V4I3Br5 (Cm)

V4I3Br5 was built from VI2 (P-3m1) by replacing 62.5% of the I by Br in an ordered pattern.

How was it computed?
Our DFT code relaxed the cell in r2SCAN+D3(BJ), with our DFT code's soft PAW datasets, plane waves to 500 eV, Gaussian smearing of 0.02 eV. That geometry also served for G0W0@r2SCAN (VASP).

Computing times, on virtual CPUs of a shared AMD EPYC server
Method | k-points | One run
r2SCAN+D3(BJ) (our DFT code) | 4×4×4 | 3.4 min on 2 CPUs
r2SCAN+rVV10 (our DFT code) | 4×4×4 | 82 s on 2 CPUs
HSE06+D3(BJ) (VASP) | 2×2×2 | not given
DD-r2SCANH (our DFT code) | 2×2×2 | 90 s on 2 CPUs
G0W0@r2SCAN (VASP) | 2×2×2 | not given
evGW0@r2SCAN (VASP) | 2×2×2 | not given
PBEsol+DMFT (w2dynamics) | 6×6×6 | not given
One run is the wall time to compute the 12-atom cell from scratch, at fixed geometry with those k-points, plus any analysis of its bands, orbitals and charges, which differs between methods. One run of DD-r2SCANH (our DFT code) leaves out the run for its permittivity. DMFT's k-points and times are for primitive cells, which can have fewer atoms, and one run covers its bands and all the iterations of its loop.

The G0W0@r2SCAN k-mesh misses a band edge, which was reached by a step of 0.16 eV along the r2SCAN+D3(BJ) bands. Spin-orbit coupling is left out of the properties listed below, though the crystal holds I. The formation energy's elemental references include the Br2 molecule and the I2 molecule. Bulk V4I3Br5 was computed with parallel spins. At its relaxed geometry under rVV10, the lower of two antiparallel starts ends about 30 meV per magnetic atom lower, so the moment, gap and stability given are not the ground state's. A review of the runs doubts the band gap from G0W0@r2SCAN (VASP) and evGW0@r2SCAN (VASP), as the step to a band edge, which was taken from another method's bands, may not hold here.

Where are the atoms?
data_V4I3Br5
_symmetry_space_group_name_H-M 'Cm'
_symmetry_Int_Tables_number 8
_cell_length_a 13.487
_cell_length_b 7.826
_cell_length_c 6.466
_cell_angle_alpha 90
_cell_angle_beta 92.41
_cell_angle_gamma 90
loop_
_atom_site_label
_atom_site_fract_x
_atom_site_fract_y
_atom_site_fract_z
V1 0.0001 0 0.9999
V2 0.4978 0 0.0047
V3 0.2511 0.2463 0.0039
Br1 0.0875 0.2488 0.2189
Br2 0.3371 0 0.2299
I1 0.839 0 0.2638
I2 0.1625 0 0.7379
I3 0.6619 0 0.7488
Br3 0.4121 0.2489 0.7847

What does the calculation predict?
Property | Method and value
Band gap (eV) | r2SCAN+D3(BJ) gives 2.00, G0W0@r2SCAN gives 3.35
Formation energy (eV/atom) | r2SCAN+D3(BJ) gives −1.290
Spin moment per atom (μB) | r2SCAN+D3(BJ) gives 1.00
Volume per atom (Å³) | r2SCAN+D3(BJ) gives 28.41

In r2SCAN+D3(BJ) the valence edge is mainly V d; the conduction edge is mainly V d. The self-consistent evGW0@r2SCAN in the program VASP gives a band gap of 3.86 eV. Local-orbital LDA in the program SIESTA disagrees on the band gap, giving 0.65 eV. BEEF-vdW in the program VASP disagrees on the volume per atom, giving 31.15 Å³. Dynamical mean-field theory (PBEsol+DMFT in w2dynamics; U = 5.8 eV and J = 0.64 eV on V d; a static U of 3 eV on Br p and 3 eV on I p) describes the paramagnet at 600 K. Such results depend on U and J, and a gap is typically 0.6 eV off. The paramagnet is an insulator, whose states are 88% V d just below the gap and 84% just above. It has a gap of about 2.3 eV and unscreened d moments of up to 3.0 μB.

What is known of its stability?
At 0 K, r2SCAN+D3(BJ) finds no imaginary vibration at the zone centre. Its r2SCAN+D3(BJ) energy of mixing from VI2 and VBr2 in the P-3m1 structure is +12 meV/atom.